Crystal record: PtNiAgCu5 (Pmm2)

The starting structure is that of PtCu3 (Pm-3m), with 1/2 of the Pt replaced by Ni and 1/6 of the Cu replaced by Ag in one ordered arrangement.

Method
PBEsol: plane-wave DFT (VASP), gave the structure
SevenNet-0: machine-learned potential, relaxed for itself
r2SCAN: meta-GGA DFT (Quantum ESPRESSO), at the PBEsol geometry

Computing times, on virtual CPUs of a shared server
Method | k-points | One run
PBEsol (VASP) | 9×10×5 | not given
r2SCAN (Quantum ESPRESSO) | 9×10×5 | 9.8 min on 16 CPUs
SevenNet-0 | n/a | under 1 s on 1 CPU
One run is the wall time to compute the 8-atom cell from scratch, at fixed geometry with those k-points, plus any analysis of its bands, orbitals and charges, which differs between methods.

The density of states is a broadened average over interpolated bands, and can be 20% or more from the value at the Fermi level itself. The properties listed below are for a state with no moment on Ni. The k-mesh alone can make changes of about 3% in the density of states, so its trend here is hardly resolved.

Structure
The crystal is orthorhombic (Pmm2). Its primitive cell in POSCAR format:
PtNiAgCu5
1.0
0 3.728 0
0 0 -3.5991
-7.3777 0 0
Ni Cu Ag Pt
1 5 1 1
Direct
0 0 0.0119
0 0.5 0.7603
0.5 0.5 0.0124
0 0.5 0.2386
0.5 0 0.2408
0.5 0.5 0.4875
0.5 0 0.7606
0 0 0.4878

Stability
At 0 K, SevenNet-0 finds no imaginary vibration in a supercell of 32 atoms.

Properties
Formation energy (eV/atom): PBEsol gives 0.000, SevenNet-0 gives 0.001
Volume per atom (Å³): PBEsol gives 12.37, SevenNet-0 gives 12.92
Bulk modulus (GPa): SevenNet-0 gives 152
Density of states at E_F (states/eV per atom): PBEsol gives 0.48, r2SCAN gives 0.41

It has no band gap in PBEsol, and the states at the Fermi level are mainly Cu d and Ni d.